Computed properties of Ca2LaGaN (P4/mmm)

This crystal was modelled from Ca2LaInN (P4/mmm) by replacing In by Ga.

How was it computed?
We optimised the atoms and lattice with plane-wave r2SCAN in our DFT code, keeping the symmetry. For comparison we relaxed it with the hybrid HSE06 (our DFT code).

Computing times, on virtual CPUs of a shared AMD EPYC server
Method | k-points | One run
r2SCAN (our DFT code) | 8×8×7 | 33 s on 1 CPU
r2SCAN+SOC (our DFT code) | 8×8×7 | 61 s on 1 CPU
MS0 (VASP) | 8×8×7 | not given
HSE06 (our DFT code) | 7×7×6 | 30 s on 4 CPUs
HISS (our DFT code) | 7×7×6 | 34 s on 4 CPUs
One run is the wall time to compute the 5-atom cell from scratch, at fixed geometry with those k-points, plus any analysis of its bands, orbitals and charges, which differs between methods.

The plasma energy is the unscreened one, from the bands' slopes on the Fermi surface, which was sampled on a fine grid of its own, and not on the k-mesh. It is not the plasmon's energy, which is shifted by transitions between bands. Among metals that have been measured, Drude fits to optical data mostly come within 10% of such values for simple and noble metals. They are up to about 40% lower for transition metals and their compounds, and lower still for strongly correlated ones. The mean over directions is a root mean square. The product ρλ of resistivity and mean free path follows from the Fermi surface alone, which was sampled on a fine grid of its own, and not on the k-mesh. It assumes one mean free path λ for all electrons, and gives neither ρ nor λ by itself. The smaller it is, the less resistivity a thin film's or wire's surfaces add. As a guide to real films it is rough: among metals that have been measured, fits to resistivity against thickness match it for some, and are larger for most, at times tenfold. The mean over directions is a harmonic one. HSE06 tends to make a metal's bands too wide and its moments too large, so a GGA is often nearer to measurement.

Where are the atoms?
{"space_group": "P4/mmm (No. 123)", "abc_angstrom": [4.854, 4.854, 5.054], "angles": [90, 90, 90], "sites": [["N", "1b", 0, 0, 0.5], ["Ca", "2e", 0, 0.5, 0.5], ["Ga", "1c", 0.5, 0.5, 0], ["La", "1a", 0, 0, 0]]}

What does the calculation predict?
Property | r2SCAN | HSE06
Formation energy (eV/atom) | −0.840 | −0.725
Volume per atom (Å³) | 23.81 | 24.11
Drude plasma energy (mean over directions), in eV | 3.01 | n/a
Resistivity times mean free path, ρλ (mean over directions), in 10⁻¹⁶ Ω m² | 17.6 | n/a

It has no band gap in r2SCAN, and the states at the Fermi level are mainly Ga p and La d. It has none in HSE06 or HISS either.

What is known of its stability?
At 0 K, PBEsol in the program VASP finds no imaginary vibration at the zone centre, though the machine-learned potential PET-MAD-S 1.6 finds it unstable, with imaginary vibration in a supercell of 40 atoms (down to 81i cm⁻¹).